Relaxed structures: CoPd

Films of CoPd with (10-10) faces were cut to different thicknesses. Each has the bulk's composition, and bare surfaces. The in-plane lattice was held at the bulk's, and all atoms relaxed.

CoPd (P63/mmc), spin-polarized, relaxed in PBEsol (GPAW):
{"group": "P6_3/mmc", "cell": {"a": 2.652, "c": 8.43}, "sites": [["Co", "2a", 0, 0, 0], ["Pd", "2c", "1/3", "2/3", 0.25]]}

The (10-10) surface of CoPd (P63/mmc), 4.6 Å film, spin-polarized, relaxed in PBEsol (GPAW):
8
Lattice="2.6516 0 0 0 8.4304 0 0 0 16.8293" pbc="T T F"
Pd 0 2.108 6.676
Co 1.326 0.059 7.449
Co 1.326 4.156 7.449
Pd 0 6.323 7.719
Pd 1.326 2.108 9.11
Co 0 4.275 9.38
Co 0 8.371 9.38
Pd 1.326 6.323 10.153

The (10-10) surface of CoPd (P63/mmc), 6.9 Å film, spin-polarized, relaxed in PBEsol (GPAW):
12
Lattice="2.6516 0 0 0 8.4304 0 0 0 19.1268" pbc="T T F"
Pd 0 2.108 6.583
Co 1.326 0.064 7.502
Co 1.326 4.151 7.502
Pd 0 6.323 7.782
Pd 1.326 2.108 8.963
Co 0 0 9.563
Co 0 4.215 9.563
Pd 1.326 6.323 10.164
Pd 0 2.108 11.345
Co 1.326 4.279 11.625
Co 1.326 8.366 11.625
Pd 0 6.323 12.544

The (10-10) surface of CoPd (P63/mmc), 9.2 Å film, spin-polarized, relaxed in PBEsol (GPAW):
16
Lattice="2.6516 0 0 0 8.4304 0 0 0 21.4244" pbc="T T F"
Pd 0 2.108 6.553
Co 1.326 0.048 7.517
Co 1.326 4.167 7.517
Pd 0 6.323 7.837
Pd 1.326 2.108 8.902
Co 0 4.224 9.582
Co 0 8.421 9.582
Pd 1.326 6.323 10.214
Pd 0 2.108 11.211
Co 1.326 0.009 11.842
Co 1.326 4.206 11.842
Pd 0 6.323 12.522
Pd 1.326 2.108 13.588
Co 0 4.264 13.908
Co 0 8.382 13.908
Pd 1.326 6.323 14.871
